Crystal record: IrPdNi2Ge4 (Pm)

This crystal was modelled from PtPdNi2Ge4 (Pm; itself made from NiGe by substitution) by replacing Pt by Ir.

Structure relaxed by LDA in the program VASP. Relaxed separately: the machine-learned potential SevenNet-0.

Computing times, on virtual CPUs of a shared server
Method | k-points | One run
LDA (VASP) | 7×11×6 | not given
rSCAN (GPAW) | 7×11×6 | 4.7 min on 8 CPUs
SevenNet-0 | n/a | under 1 s on 1 CPU
One run is the wall time to compute the 8-atom cell from scratch, at fixed geometry with those k-points, plus any analysis of its bands, orbitals and charges, which differs between methods.

The density of states is a broadened average over interpolated bands, and can be 20% or more from the value at the Fermi level itself. The properties listed below are for a state with no moment on Ni. A review of the runs doubts the density of states, as the average over energy may be far from the value at the Fermi level itself, and can even change the other way.

The crystal is monoclinic (Pm). Its primitive cell in JSON:
{"lattice_angstrom": [[5.3709, 0.0, -0.0005], [0.0, 3.4992, 0.0], [-0.0201, 0.0, 6.0137]], "species": ["Ni", "Ni", "Ge", "Ge", "Ge", "Ge", "Pd", "Ir"], "fractional": [[0.0084, 0.0, 0.804], [0.994, 0.5, 0.194], [0.7064, 0.0, 0.0771], [0.2971, 0.5, 0.9189], [0.174, 0.0, 0.4132], [0.8203, 0.5, 0.5917], [0.4979, 0.5, 0.3048], [0.5018, 0.0, 0.6963]]}

At 0 K, SevenNet-0 finds it unstable, with imaginary vibration in a supercell of 64 atoms (down to 39i cm⁻¹).

Property | Method and value
Formation energy (eV/atom) | LDA gives −0.410, SevenNet-0 gives −0.376
Volume per atom (Å³) | LDA gives 14.13, SevenNet-0 gives 14.97
Bulk modulus (GPa) | SevenNet-0 gives 137
Density of states at E_F (states/eV per atom) | LDA gives 0.33

It has no band gap in LDA.